Relaxed structures: CdSn5O6

In CdSn5O6, every Cd atom was replaced by Mg, Cu, Zn or Ge. Each began in the structure of CdSn5O6, and the atoms and the lattice relaxed within its symmetry.

CdSn5O6 (Cm), relaxed in PBE (VASP):
{"group": "Cm", "cell": {"a": 10.558, "b": 5.508, "c": 7.991, "beta": 107.68}, "sites": [["Cd", "2a", 0.4444, 0.5, 0.1417], ["O", "4b", 0.0818, 0.2514, 0.6673], ["O", "4b", 0.2707, 0.2423, 0.987], ["O", "4b", 0.3911, 0.2426, 0.3475], ["Sn", "2a", 0.0671, 0.5, 0.443], ["Sn", "2a", 0.1003, 0.5, 0.8962], ["Sn", "2a", 0.2408, 0, 0.1881], ["Sn", "2a", 0.2591, 0, 0.7591], ["Sn", "2a", 0.401, 0.5, 0.5682]]}

ZnSn5O6 (Cm), relaxed in PBE (VASP):
{"group": "Cm", "cell": {"a": 11.48, "b": 5.484, "c": 7.437, "beta": 104.03}, "sites": [["O", "4b", 0.0914, 0.2507, 0.6585], ["O", "4b", 0.2503, 0.248, 0.9965], ["O", "4b", 0.4178, 0.2483, 0.3352], ["Sn", "2a", 0.0785, 0.5, 0.4122], ["Sn", "2a", 0.0928, 0.5, 0.8976], ["Sn", "2a", 0.2525, 0, 0.7566], ["Sn", "2a", 0.2583, 0, 0.242], ["Sn", "2a", 0.4321, 0.5, 0.5786], ["Zn", "2a", 0.367, 0.5, 0.1327]]}

GeSn5O6 (Cm), held on the lattice of CdSn5O6, relaxed in PBE (VASP):
{"group": "Cm", "cell": {"a": 10.559, "b": 5.509, "c": 7.992, "beta": 107.7}, "sites": [["Ge", "2a", 0.4099, 0.5, 0.1242], ["O", "4b", 0.0849, 0.2556, 0.6647], ["O", "4b", 0.256, 0.2492, 0.001], ["O", "4b", 0.4126, 0.2611, 0.3306], ["Sn", "2a", 0.0843, 0.5, 0.4363], ["Sn", "2a", 0.0845, 0.5, 0.892], ["Sn", "2a", 0.2426, 0, 0.2203], ["Sn", "2a", 0.2571, 0, 0.7737], ["Sn", "2a", 0.4145, 0.5, 0.561]]}
